Relaxed structures: CuRh2O4

In CuRh2O4, every Cu atom was replaced by Mg, Cr, Co or Pd. Each began in the structure of CuRh2O4, and the atoms and the lattice relaxed within its symmetry.

PdRh2O4 (Fd-3m), held on the lattice of CuRh2O4, relaxed in PBEsol (Quantum ESPRESSO):
{"group": "Fd-3m", "origin": 2, "cell": {"a": 8.479}, "sites": [["O", "32e", 0.0162, 0.0162, 0.7338], ["Pd", "8a", 0.125, 0.125, 0.125], ["Rh", "16d", 0, 0, 0.5]]}
